Relaxed structures: K2TaSbO6

A uniaxial stress strained K2TaSbO6 along [110]. Positive strain is tensile. Indices refer to the conventional cell of the ordered crystal (P4/mmm). The atoms and the rest of the lattice relaxed, so that the only stress is the imposed one.

K2TaSbO6 (P4/mmm), +1% uniaxial strain along [110], relaxed in r2SCAN (VASP):
{"group": "Cmmm", "cell": {"a": 5.615, "b": 5.692, "c": 7.926}, "sites": [["K", "4k", 0, 0, 0.2487], ["O", "4e", 0.25, 0.25, 0], ["O", "4f", 0.25, 0.25, 0.5], ["O", "4l", 0, 0.5, 0.2493], ["Sb", "2b", 0, 0.5, 0], ["Ta", "2c", 0, 0.5, 0.5]]}

K2TaSbO6 (P4/mmm), +1% uniaxial strain along [110], relaxed in PBEsol (VASP):
{"group": "Cmmm", "cell": {"a": 5.618, "b": 5.696, "c": 7.932}, "sites": [["K", "4k", 0, 0, 0.2495], ["O", "4e", 0.25, 0.25, 0], ["O", "4f", 0.25, 0.25, 0.5], ["O", "4l", 0, 0.5, 0.2502], ["Sb", "2b", 0, 0.5, 0], ["Ta", "2c", 0, 0.5, 0.5]]}

K2TaSbO6 (P4/mmm), +2% uniaxial strain along [110], relaxed in r2SCAN (VASP):
{"group": "Cmmm", "cell": {"a": 5.596, "b": 5.748, "c": 7.918}, "sites": [["K", "4l", 0, 0.5, 0.2486], ["O", "4e", 0.25, 0.25, 0], ["O", "4f", 0.25, 0.25, 0.5], ["O", "4k", 0, 0, 0.2493], ["Sb", "2a", 0, 0, 0], ["Ta", "2d", 0, 0, 0.5]]}

K2TaSbO6 (P4/mmm), +2% uniaxial strain along [110], relaxed in PBEsol (VASP):
{"group": "Cmmm", "cell": {"a": 5.598, "b": 5.753, "c": 7.924}, "sites": [["K", "4l", 0, 0.5, 0.2495], ["O", "4e", 0.25, 0.25, 0], ["O", "4f", 0.25, 0.25, 0.5], ["O", "4k", 0, 0, 0.2503], ["Sb", "2a", 0, 0, 0], ["Ta", "2d", 0, 0, 0.5]]}

K2TaSbO6 (P4/mmm), +3% uniaxial strain along [110], relaxed in r2SCAN (VASP):
{"group": "Cmmm", "cell": {"a": 5.578, "b": 5.804, "c": 7.909}, "sites": [["K", "4k", 0, 0, 0.2486], ["O", "4e", 0.25, 0.25, 0], ["O", "4f", 0.25, 0.25, 0.5], ["O", "4l", 0, 0.5, 0.2493], ["Sb", "2b", 0, 0.5, 0], ["Ta", "2c", 0, 0.5, 0.5]]}

K2TaSbO6 (P4/mmm), +3% uniaxial strain along [110], relaxed in PBEsol (VASP):
{"group": "Cmmm", "cell": {"a": 5.578, "b": 5.809, "c": 7.917}, "sites": [["K", "4l", 0, 0.5, 0.2495], ["O", "4e", 0.25, 0.25, 0], ["O", "4f", 0.25, 0.25, 0.5], ["O", "4k", 0, 0, 0.2503], ["Sb", "2a", 0, 0, 0], ["Ta", "2d", 0, 0, 0.5]]}

K2TaSbO6 (P4/mmm), +3% uniaxial strain along [110], other dimensions held, relaxed in r2SCAN (VASP):
{"group": "Cmmm", "cell": {"a": 5.635, "b": 5.804, "c": 7.935}, "sites": [["K", "4k", 0, 0, 0.2486], ["O", "4e", 0.25, 0.25, 0], ["O", "4f", 0.25, 0.25, 0.5], ["O", "4l", 0, 0.5, 0.2494], ["Sb", "2b", 0, 0.5, 0], ["Ta", "2c", 0, 0.5, 0.5]]}

K2TaSbO6 (P4/mmm), +3% uniaxial strain along [110], other dimensions held, relaxed in PBEsol (VASP):
{"group": "Cmmm", "cell": {"a": 5.64, "b": 5.809, "c": 7.94}, "sites": [["K", "4l", 0, 0.5, 0.2495], ["O", "4e", 0.25, 0.25, 0], ["O", "4f", 0.25, 0.25, 0.5], ["O", "4k", 0, 0, 0.2504], ["Sb", "2a", 0, 0, 0], ["Ta", "2d", 0, 0, 0.5]]}
